Relaxed structures: Co

The amount of Ti in Co was varied, by putting it in place of one Co atom in cells of 36, 24 and 16 atoms. In each cell the atoms and the lattice relaxed.

Ti substituting for Co in Co (P63/mmc), 2.78% Ti, spin-polarized, relaxed in PBEsol (doubtful):
{"group": "P-6m2", "cell": {"a": 7.393, "c": 7.963}, "sites": [["Co", "1b", 0, 0, 0.5], ["Co", "1c", "1/3", "2/3", 0], ["Co", "1d", "1/3", "2/3", 0.5], ["Co", "1e", "2/3", "1/3", 0], ["Co", "1f", "2/3", "1/3", 0.5], ["Co", "6l", 0.0007, 0.3381, 0], ["Co", "6m", 0.3352, 0.001, 0.5], ["Co", "6n", 0.1113, 0.5556, 0.2503], ["Co", "6n", 0.1131, 0.2262, 0.2555], ["Co", "6n", 0.4426, 0.2213, 0.2487], ["Ti", "1a", 0, 0, 0]]}

Ti substituting for Co in Co (P63/mmc), 2.78% Ti, spin-polarized, relaxed in r2SCAN (doubtful):
{"group": "P-6m2", "cell": {"a": 7.437, "c": 8.076}, "sites": [["Co", "1b", 0, 0, 0.5], ["Co", "1c", "1/3", "2/3", 0], ["Co", "1d", "1/3", "2/3", 0.5], ["Co", "1e", "2/3", "1/3", 0], ["Co", "1f", "2/3", "1/3", 0.5], ["Co", "6l", 0.0014, 0.3397, 0], ["Co", "6m", 0.3358, 0.0017, 0.5], ["Co", "6n", 0.112, 0.556, 0.2502], ["Co", "6n", 0.1136, 0.2272, 0.2584], ["Co", "6n", 0.4422, 0.2211, 0.247], ["Ti", "1a", 0, 0, 0]]}

Ti substituting for Co in Co (P63/mmc), 4.17% Ti, spin-polarized, relaxed in PBEsol (doubtful):
{"group": "R32", "cell": {"a": 8.54, "c": 11.964}, "sites": [["Co", "6c", 0, 0, 0.1679], ["Co", "9d", 0, 0.1656, 0], ["Co", "9d", 0, 0.6645, 0], ["Co", "9e", 0, 0.501, 0.5], ["Co", "18f", 0.0005, 0.1696, 0.6701], ["Co", "18f", 0.0045, 0.5022, 0.8318], ["Ti", "3b", 0, 0, 0.5]]}

Ti substituting for Co in Co (P63/mmc), 4.17% Ti, spin-polarized, relaxed in r2SCAN (doubtful):
{"group": "R32", "cell": {"a": 8.603, "c": 12.159}, "sites": [["Co", "6c", 0, 0, 0.3311], ["Co", "9d", 0, 0.5023, 0], ["Co", "9e", 0, 0.1653, 0.5], ["Co", "9e", 0, 0.6633, 0.5], ["Co", "18f", 0.0005, 0.1704, 0.1718], ["Co", "18f", 0.0063, 0.5022, 0.3311], ["Ti", "3a", 0, 0, 0]]}

Ti substituting for Co in Co (P63/mmc), 6.25% Ti, spin-polarized, relaxed in PBEsol (doubtful):
{"group": "Fmm2", "cell": {"a": 7.997, "b": 9.876, "c": 8.564}, "sites": [["Co", "4a", 0, 0, 0.4584], ["Co", "8b", 0.25, 0.25, 0.2944], ["Co", "8c", 0, 0.1262, 0.7058], ["Co", "8c", 0, 0.1278, 0.2106], ["Co", "8c", 0, 0.2476, 0.4578], ["Co", "8d", 0.2429, 0, 0.2869], ["Co", "16e", 0.2451, 0.1269, 0.5432], ["Ti", "4a", 0, 0, 0.9579]]}

Ti substituting for Co in Co (P63/mmc), 6.25% Ti, spin-polarized, relaxed in r2SCAN (doubtful):
{"group": "Fmm2", "cell": {"a": 8.15, "b": 9.929, "c": 8.644}, "sites": [["Co", "4a", 0, 0, 0.4574], ["Co", "8b", 0.25, 0.25, 0.2966], ["Co", "8c", 0, 0.1252, 0.7042], ["Co", "8c", 0, 0.13, 0.2109], ["Co", "8c", 0, 0.2466, 0.4581], ["Co", "8d", 0.2365, 0, 0.2848], ["Co", "16e", 0.2415, 0.1271, 0.5439], ["Ti", "4a", 0, 0, 0.9581]]}
